Relaxed structures: CeO2

In CeO2, one Ce atom in 8 was replaced by Zr, Nd or Gd. All runs used one cell of 24 atoms, in which the atoms and the lattice relaxed.

Zr substituting for Ce in CeO2 (Fm-3m), 1 in 8, relaxed in PBE (VASP):
{"group": "Fm-3m", "cell": {"a": 10.843}, "sites": [["Ce", "4b", 0, 0, 0.5], ["Ce", "24d", 0, 0.25, 0.25], ["O", "32f", 0.1209, 0.1209, 0.1209], ["O", "32f", 0.1257, 0.1257, 0.3743], ["Zr", "4a", 0, 0, 0]]}

Zr substituting for Ce in CeO2 (Fm-3m), 1 in 8, relaxed in optB88-vdW (CP2K):
{"group": "Fm-3m", "cell": {"a": 10.921}, "sites": [["Ce", "4b", 0, 0, 0.5], ["Ce", "24d", 0, 0.25, 0.25], ["O", "32f", 0.1198, 0.1198, 0.1198], ["O", "32f", 0.1261, 0.1261, 0.3739], ["Zr", "4a", 0, 0, 0]]}

Nd substituting for Ce in CeO2 (Fm-3m), 1 in 8, spin-polarized, relaxed in PBE (VASP):
{"group": "Fm-3m", "cell": {"a": 10.923}, "sites": [["Ce", "4b", 0, 0, 0.5], ["Ce", "24d", 0, 0.25, 0.25], ["Nd", "4a", 0, 0, 0], ["O", "32f", 0.125, 0.125, 0.375], ["O", "32f", 0.1252, 0.1252, 0.1252]]}
